Relaxed structures: In6NP5

In In6NP5, one N atom in 4 was replaced by Si or As. All runs used one cell of 48 atoms, in which the atoms and the lattice relaxed.

In6NP5 (P3m1), relaxed in r2SCAN+D3(BJ):
{"group": "P3m1", "cell": {"a": 4.057, "c": 19.938}, "sites": [["In", "1a", 0, 0, 0.3426], ["In", "1a", 0, 0, 0.8232], ["In", "1b", "1/3", "2/3", 0.1695], ["In", "1b", "1/3", "2/3", 0.6499], ["In", "1c", "2/3", "1/3", 0.5155], ["In", "1c", "2/3", "1/3", 0.9964], ["N", "1b", "1/3", "2/3", 0.5415], ["P", "1a", 0, 0, 0.2153], ["P", "1a", 0, 0, 0.6965], ["P", "1b", "1/3", "2/3", 0.0423], ["P", "1c", "2/3", "1/3", 0.3878], ["P", "1c", "2/3", "1/3", 0.8694]]}

In6NP5 (P3m1), relaxed in r2SCANh:
{"group": "P3m1", "cell": {"a": 4.071, "c": 19.866}, "sites": [["In", "1a", 0, 0, 0.1762], ["In", "1a", 0, 0, 0.6573], ["In", "1b", "1/3", "2/3", 0.3491], ["In", "1b", "1/3", "2/3", 0.8302], ["In", "1c", "2/3", "1/3", 0.0032], ["In", "1c", "2/3", "1/3", 0.485], ["N", "1b", "1/3", "2/3", 0.4587], ["P", "1a", 0, 0, 0.3041], ["P", "1a", 0, 0, 0.7848], ["P", "1b", "1/3", "2/3", 0.9578], ["P", "1c", "2/3", "1/3", 0.131], ["P", "1c", "2/3", "1/3", 0.6126]]}

Si substituting for N in In6NP5 (P3m1), 1 in 4, spin-polarized, relaxed in r2SCAN:
{"group": "P3m1", "cell": {"a": 8.226, "c": 20.068}, "sites": [["In", "1a", 0, 0, 0.3315], ["In", "1a", 0, 0, 0.83], ["In", "1b", "1/3", "2/3", 0.1753], ["In", "1b", "1/3", "2/3", 0.6651], ["In", "1c", "2/3", "1/3", 0.0017], ["In", "1c", "2/3", "1/3", 0.4861], ["In", "3d", 0.0038, 0.5019, 0.3506], ["In", "3d", 0.1664, 0.3328, 0.0028], ["In", "3d", 0.1826, 0.3652, 0.4865], ["In", "3d", 0.3316, 0.1658, 0.6572], ["In", "3d", 0.336, 0.168, 0.1739], ["In", "3d", 0.5014, 0.0027, 0.8312], ["N", "3d", 0.01, 0.505, 0.4585], ["P", "1a", 0, 0, 0.9577], ["P", "1b", "1/3", "2/3", 0.3023], ["P", "1b", "1/3", "2/3", 0.791], ["P", "1c", "2/3", "1/3", 0.1282], ["P", "1c", "2/3", "1/3", 0.6136], ["P", "3d", 0, 0.5, 0.9585], ["P", "3d", 0.1666, 0.3332, 0.1303], ["P", "3d", 0.1701, 0.3403, 0.6157], ["P", "3d", 0.3336, 0.1668, 0.7854], ["P", "3d", 0.3423, 0.1712, 0.3011], ["Si", "1a", 0, 0, 0.4625]]}

Si substituting for N in In6NP5 (P3m1), 1 in 4, spin-polarized, relaxed in PBEsol:
{"group": "P3m1", "cell": {"a": 8.181, "c": 19.993}, "sites": [["In", "1a", 0, 0, 0.3344], ["In", "1a", 0, 0, 0.83], ["In", "1b", "1/3", "2/3", 0.1755], ["In", "1b", "1/3", "2/3", 0.666], ["In", "1c", "2/3", "1/3", 0.0016], ["In", "1c", "2/3", "1/3", 0.4857], ["In", "3d", 0.0027, 0.5013, 0.3504], ["In", "3d", 0.1664, 0.3329, 0.0029], ["In", "3d", 0.1823, 0.3646, 0.4864], ["In", "3d", 0.3313, 0.1657, 0.6569], ["In", "3d", 0.3363, 0.1681, 0.174], ["In", "3d", 0.5017, 0.0034, 0.8312], ["N", "3d", 0.0084, 0.5042, 0.4586], ["P", "1a", 0, 0, 0.9576], ["P", "1b", "1/3", "2/3", 0.3025], ["P", "1b", "1/3", "2/3", 0.7916], ["P", "1c", "2/3", "1/3", 0.1278], ["P", "1c", "2/3", "1/3", 0.6135], ["P", "3d", 0, 0.5, 0.9583], ["P", "3d", 0.1666, 0.3332, 0.1302], ["P", "3d", 0.1707, 0.3414, 0.6157], ["P", "3d", 0.3335, 0.1667, 0.785], ["P", "3d", 0.3415, 0.1708, 0.3006], ["Si", "1a", 0, 0, 0.4631]]}

Si substituting for N in In6NP5 (P3m1), 1 in 4, spin-polarized, relaxed in r2SCAN+D3(BJ):
{"group": "P3m1", "cell": {"a": 8.188, "c": 19.982}, "sites": [["In", "1a", 0, 0, 0.3316], ["In", "1a", 0, 0, 0.83], ["In", "1b", "1/3", "2/3", 0.1754], ["In", "1b", "1/3", "2/3", 0.6652], ["In", "1c", "2/3", "1/3", 0.0016], ["In", "1c", "2/3", "1/3", 0.4858], ["In", "3d", 0.0036, 0.5018, 0.3507], ["In", "3d", 0.1664, 0.3328, 0.0029], ["In", "3d", 0.1825, 0.3651, 0.4865], ["In", "3d", 0.3318, 0.1659, 0.6571], ["In", "3d", 0.3361, 0.168, 0.1739], ["In", "3d", 0.5015, 0.0029, 0.8312], ["N", "3d", 0.0088, 0.5044, 0.4588], ["P", "1a", 0, 0, 0.9577], ["P", "1b", "1/3", "2/3", 0.3025], ["P", "1b", "1/3", "2/3", 0.7911], ["P", "1c", "2/3", "1/3", 0.1281], ["P", "1c", "2/3", "1/3", 0.6133], ["P", "3d", 0.0001, 0.5, 0.9584], ["P", "3d", 0.1666, 0.3332, 0.1303], ["P", "3d", 0.1702, 0.3403, 0.6156], ["P", "3d", 0.3335, 0.1668, 0.7853], ["P", "3d", 0.3424, 0.1712, 0.301], ["Si", "1a", 0, 0, 0.4627]]}

Si substituting for N in In6NP5 (P3m1), 1 in 4, spin-polarized, relaxed in r2SCANh:
{"group": "P3m1", "cell": {"a": 8.205, "c": 19.986}, "sites": [["In", "1a", 0, 0, 0.3298], ["In", "1a", 0, 0, 0.8298], ["In", "1b", "1/3", "2/3", 0.1752], ["In", "1b", "1/3", "2/3", 0.6655], ["In", "1c", "2/3", "1/3", 0.0014], ["In", "1c", "2/3", "1/3", 0.4881], ["In", "3d", 0.0037, 0.5018, 0.3506], ["In", "3d", 0.1665, 0.333, 0.0027], ["In", "3d", 0.181, 0.3621, 0.4867], ["In", "3d", 0.33, 0.165, 0.657], ["In", "3d", 0.3367, 0.1683, 0.1737], ["In", "3d", 0.5013, 0.0026, 0.831], ["N", "3d", 0.0078, 0.5039, 0.4588], ["P", "1a", 0, 0, 0.9577], ["P", "1b", "1/3", "2/3", 0.3029], ["P", "1b", "1/3", "2/3", 0.7913], ["P", "1c", "2/3", "1/3", 0.128], ["P", "1c", "2/3", "1/3", 0.6146], ["P", "3d", 0.1666, 0.3332, 0.1305], ["P", "3d", 0.1707, 0.3413, 0.6158], ["P", "3d", 0.3336, 0.1668, 0.7852], ["P", "3d", 0.3428, 0.1714, 0.3011], ["P", "3d", 0.5, 0.0001, 0.9584], ["Si", "1a", 0, 0, 0.4616]]}

Si substituting for N in In6NP5 (P3m1), 1 in 4, spin-polarized, relaxed in HSE06:
{"group": "P3m1", "cell": {"a": 8.216, "c": 20.019}, "sites": [["In", "1a", 0, 0, 0.3291], ["In", "1a", 0, 0, 0.8299], ["In", "1b", "1/3", "2/3", 0.1751], ["In", "1b", "1/3", "2/3", 0.6655], ["In", "1c", "2/3", "1/3", 0.0014], ["In", "1c", "2/3", "1/3", 0.4886], ["In", "3d", 0.0039, 0.502, 0.3506], ["In", "3d", 0.1665, 0.3331, 0.0027], ["In", "3d", 0.181, 0.3621, 0.4867], ["In", "3d", 0.3297, 0.1648, 0.6571], ["In", "3d", 0.3368, 0.1684, 0.1736], ["In", "3d", 0.5012, 0.0024, 0.831], ["N", "3d", 0.0082, 0.5041, 0.4586], ["P", "1a", 0, 0, 0.9578], ["P", "1b", "1/3", "2/3", 0.3029], ["P", "1b", "1/3", "2/3", 0.7912], ["P", "1c", "2/3", "1/3", 0.1279], ["P", "1c", "2/3", "1/3", 0.6149], ["P", "3d", 0.1666, 0.3332, 0.1305], ["P", "3d", 0.1706, 0.3413, 0.6158], ["P", "3d", 0.3336, 0.1668, 0.7853], ["P", "3d", 0.3431, 0.1716, 0.3011], ["P", "3d", 0.5, 0, 0.9584], ["Si", "1a", 0, 0, 0.4612]]}

As substituting for N in In6NP5 (P3m1), 1 in 4, relaxed in r2SCAN:
{"group": "P3m1", "cell": {"a": 8.217, "c": 20.112}, "sites": [["As", "1a", 0, 0, 0.4623], ["In", "1a", 0, 0, 0.3344], ["In", "1a", 0, 0, 0.8299], ["In", "1b", "1/3", "2/3", 0.1748], ["In", "1b", "1/3", "2/3", 0.6671], ["In", "1c", "2/3", "1/3", 0.0017], ["In", "1c", "2/3", "1/3", 0.4861], ["In", "3d", 0.0025, 0.5013, 0.3494], ["In", "3d", 0.1664, 0.3329, 0.0029], ["In", "3d", 0.1856, 0.3711, 0.4887], ["In", "3d", 0.3316, 0.1658, 0.657], ["In", "3d", 0.3372, 0.1686, 0.1739], ["In", "3d", 0.5016, 0.0033, 0.8314], ["N", "3d", 0.0104, 0.5052, 0.4578], ["P", "1a", 0, 0, 0.9573], ["P", "1b", "1/3", "2/3", 0.302], ["P", "1b", "1/3", "2/3", 0.792], ["P", "1c", "2/3", "1/3", 0.1273], ["P", "1c", "2/3", "1/3", 0.6131], ["P", "3d", 0.1664, 0.3329, 0.13], ["P", "3d", 0.1712, 0.3424, 0.6164], ["P", "3d", 0.3337, 0.1669, 0.7849], ["P", "3d", 0.341, 0.1705, 0.3002], ["P", "3d", 0.5001, 0.0001, 0.9582]]}

As substituting for N in In6NP5 (P3m1), 1 in 4, relaxed in PBEsol:
{"group": "P3m1", "cell": {"a": 8.179, "c": 20.017}, "sites": [["As", "1a", 0, 0, 0.463], ["In", "1a", 0, 0, 0.3347], ["In", "1a", 0, 0, 0.8299], ["In", "1b", "1/3", "2/3", 0.1748], ["In", "1b", "1/3", "2/3", 0.6675], ["In", "1c", "2/3", "1/3", 0.0017], ["In", "1c", "2/3", "1/3", 0.4859], ["In", "3d", 0.0025, 0.5012, 0.3493], ["In", "3d", 0.1664, 0.3328, 0.0029], ["In", "3d", 0.1859, 0.3717, 0.4885], ["In", "3d", 0.3314, 0.1657, 0.6569], ["In", "3d", 0.3372, 0.1686, 0.174], ["In", "3d", 0.5018, 0.0037, 0.8314], ["N", "3d", 0.0096, 0.5048, 0.4579], ["P", "1a", 0, 0, 0.9572], ["P", "1b", "1/3", "2/3", 0.3019], ["P", "1b", "1/3", "2/3", 0.7923], ["P", "1c", "2/3", "1/3", 0.1273], ["P", "1c", "2/3", "1/3", 0.6132], ["P", "3d", 0.1664, 0.3327, 0.13], ["P", "3d", 0.1714, 0.3428, 0.6162], ["P", "3d", 0.3336, 0.1668, 0.7847], ["P", "3d", 0.341, 0.1705, 0.3002], ["P", "3d", 0.5001, 0.0001, 0.9581]]}

As substituting for N in In6NP5 (P3m1), 1 in 4, relaxed in r2SCAN+D3(BJ):
{"group": "P3m1", "cell": {"a": 8.179, "c": 20.027}, "sites": [["As", "1a", 0, 0, 0.4625], ["In", "1a", 0, 0, 0.3344], ["In", "1a", 0, 0, 0.8299], ["In", "1b", "1/3", "2/3", 0.175], ["In", "1b", "1/3", "2/3", 0.6673], ["In", "1c", "2/3", "1/3", 0.0017], ["In", "1c", "2/3", "1/3", 0.4858], ["In", "3d", 0.0023, 0.5011, 0.3494], ["In", "3d", 0.1664, 0.3329, 0.0029], ["In", "3d", 0.1856, 0.3712, 0.4887], ["In", "3d", 0.3317, 0.1659, 0.6569], ["In", "3d", 0.3372, 0.1686, 0.1739], ["In", "3d", 0.5018, 0.0036, 0.8314], ["N", "3d", 0.0092, 0.5046, 0.458], ["P", "1a", 0, 0, 0.9572], ["P", "1b", "1/3", "2/3", 0.3021], ["P", "1b", "1/3", "2/3", 0.7922], ["P", "1c", "2/3", "1/3", 0.1272], ["P", "1c", "2/3", "1/3", 0.6128], ["P", "3d", 0.1665, 0.3329, 0.13], ["P", "3d", 0.1712, 0.3425, 0.6163], ["P", "3d", 0.3337, 0.1668, 0.7848], ["P", "3d", 0.3411, 0.1705, 0.3001], ["P", "3d", 0.5, 0.0001, 0.9581]]}

As substituting for N in In6NP5 (P3m1), 1 in 4, relaxed in r2SCANh:
{"group": "P3m1", "cell": {"a": 8.2, "c": 20.004}, "sites": [["As", "1a", 0, 0, 0.4622], ["In", "1a", 0, 0, 0.3335], ["In", "1a", 0, 0, 0.8298], ["In", "1b", "1/3", "2/3", 0.1744], ["In", "1b", "1/3", "2/3", 0.6675], ["In", "1c", "2/3", "1/3", 0.0015], ["In", "1c", "2/3", "1/3", 0.4877], ["In", "3d", 0.0023, 0.5012, 0.3486], ["In", "3d", 0.1665, 0.333, 0.0026], ["In", "3d", 0.1847, 0.3694, 0.4888], ["In", "3d", 0.3304, 0.1652, 0.6571], ["In", "3d", 0.3374, 0.1687, 0.1734], ["In", "3d", 0.5016, 0.0032, 0.8314], ["N", "3d", 0.009, 0.5045, 0.458], ["P", "1a", 0, 0, 0.9574], ["P", "1b", "1/3", "2/3", 0.3025], ["P", "1b", "1/3", "2/3", 0.7923], ["P", "1c", "2/3", "1/3", 0.1274], ["P", "1c", "2/3", "1/3", 0.6139], ["P", "3d", 0.1664, 0.3328, 0.1302], ["P", "3d", 0.1715, 0.343, 0.6165], ["P", "3d", 0.3337, 0.1669, 0.7849], ["P", "3d", 0.3409, 0.1705, 0.3004], ["P", "3d", 0.5001, 0.0003, 0.9582]]}

As substituting for N in In6NP5 (P3m1), 1 in 4, relaxed in HSE06:
{"group": "P3m1", "cell": {"a": 8.212, "c": 20.033}, "sites": [["As", "1a", 0, 0, 0.4619], ["In", "1a", 0, 0, 0.3333], ["In", "1a", 0, 0, 0.8299], ["In", "1b", "1/3", "2/3", 0.1742], ["In", "1b", "1/3", "2/3", 0.6674], ["In", "1c", "2/3", "1/3", 0.0015], ["In", "1c", "2/3", "1/3", 0.4881], ["In", "3d", 0.0025, 0.5012, 0.3485], ["In", "3d", 0.1665, 0.3331, 0.0026], ["In", "3d", 0.1847, 0.3694, 0.4888], ["In", "3d", 0.33, 0.165, 0.6572], ["In", "3d", 0.3375, 0.1687, 0.1734], ["In", "3d", 0.5015, 0.003, 0.8314], ["N", "3d", 0.0095, 0.5047, 0.4578], ["P", "1a", 0, 0, 0.9574], ["P", "1b", "1/3", "2/3", 0.3025], ["P", "1b", "1/3", "2/3", 0.7922], ["P", "1c", "2/3", "1/3", 0.1274], ["P", "1c", "2/3", "1/3", 0.6143], ["P", "3d", 0.1664, 0.3328, 0.1302], ["P", "3d", 0.1715, 0.3429, 0.6164], ["P", "3d", 0.3337, 0.1669, 0.785], ["P", "3d", 0.341, 0.1705, 0.3004], ["P", "3d", 0.5001, 0.0003, 0.9582]]}
